Computed properties of InGaBi2 (R-3m)

This crystal was derived from InGaSb2 (R-3m; itself made from InSb by substitution) by replacing Sb by Bi.

How was it computed?
r2SCAN: meta-GGA DFT (VASP), gave the structure
PBE: plane-wave DFT (VASP), relaxed for itself
PET-MAD-S 1.6: machine-learned potential, relaxed for itself

Computing times, on virtual CPUs of a shared server
Method | k-points | One run
r2SCAN (VASP) | 10×10×10 | not given
r2SCAN (GPAW) | 10×10×10 | 9.2 min on 8 CPUs
PBE (VASP) | 10×10×10 | not given
LAK (VASP) | 10×10×10 | not given
PET-MAD-S 1.6 | n/a | under 1 s on 1 CPU
One run is the wall time to compute the 4-atom cell from scratch, at fixed geometry with those k-points, plus any analysis of its bands, orbitals and charges, which differs between methods.

The density of states is a broadened average over interpolated bands, and can be 20% or more from the value at the Fermi level itself. The Fermi velocity is from interpolated bands, which at times puts it 10 to 20% too low.

Where are the atoms?
The crystal is trigonal (R-3m). Its primitive cell in POSCAR format:
InGaBi2
1.0
2.1381 3.7032 0
-2.1381 3.7032 0
0 -2.4688 7.1658
Ga In Bi
1 1 2
Direct
0 0 0
0.5 0.5 0.5
0.7427 0.7427 0.228
0.2573 0.2573 0.772

What does the calculation predict?
Property | r2SCAN | PBE | PET-MAD-S 1.6
Formation energy (eV/atom) | 0.095 | 0.095 | 0.099
Volume per atom (Å³) | 28.37 | 29.31 | 28.38
Bulk modulus (GPa) | n/a | n/a | 45
Density of states at E_F (states/eV per atom) | 0.58 | 0.64 | n/a
Highest phonon at Γ (cm⁻¹) | n/a | n/a | 104
Mean Fermi velocity (10⁵ m/s) | 9.6 | 9.0 | n/a

It has no band gap in r2SCAN.

What is known of its stability?
At 0 K, local-orbital vdW-DF-cx in the program SIESTA finds no imaginary vibration at the zone centre. In r2SCAN it is unstable against its elements.